WHf3S4Te4 (P3m1)

WHf3S4Te4 was modelled from WMo3S4Te4 (P3m1; itself made from MoTe2 by substitution) by replacing Mo by Hf.

Method
rVV10: plane-wave DFT, gave the structure

Computing times, on virtual CPUs of a shared Intel Xeon (Granite Rapids) server
Method | k-points | One run
rVV10 | 12×12×1 | 3 min on 1 CPU
HSE06 | 7×7×1 | 2.8 min on 6 CPUs
One run is the wall time to compute the 12-atom cell from scratch, at fixed geometry with those k-points, plus any analysis of its bands, orbitals and charges, which differs between methods.

The density of states is a broadened average over interpolated bands, and can be 20% or more from the value at the Fermi level itself. The formation energy's elemental references include the S8 molecule. The geometry comes from the rVV10 functional, which tends to make lattice constants too large, by up to about 3%.

Structure
The crystal is trigonal (P3m1). Its primitive cell in POSCAR format:
WHf3S4Te4
1.0
1.7944 -3.108 0
-3.5888 0 0
0 0 -26.9235
S Hf Te W
4 3 4 1
Direct
0.6667 0.3333 0.6924
0 0 0.9199
0 0 0.8033
0.6667 0.3333 0.5828
0.6667 0.3333 0.8612
0.6667 0.3333 0.3891
0 0 0.1116
0.6667 0.3333 0.1866
0 0 0.4634
0 0 0.3145
0.6667 0.3333 0.0374
0 0 0.6376

Properties
Formation energy (eV/atom): rVV10 gives −0.737
Volume per atom (Å³): rVV10 gives 25.03
Density of states within 0.4 eV of E_F (states/eV per atom): rVV10 gives 0.57

It has no band gap in rVV10, and the states at the Fermi level are mainly Hf d and Te p.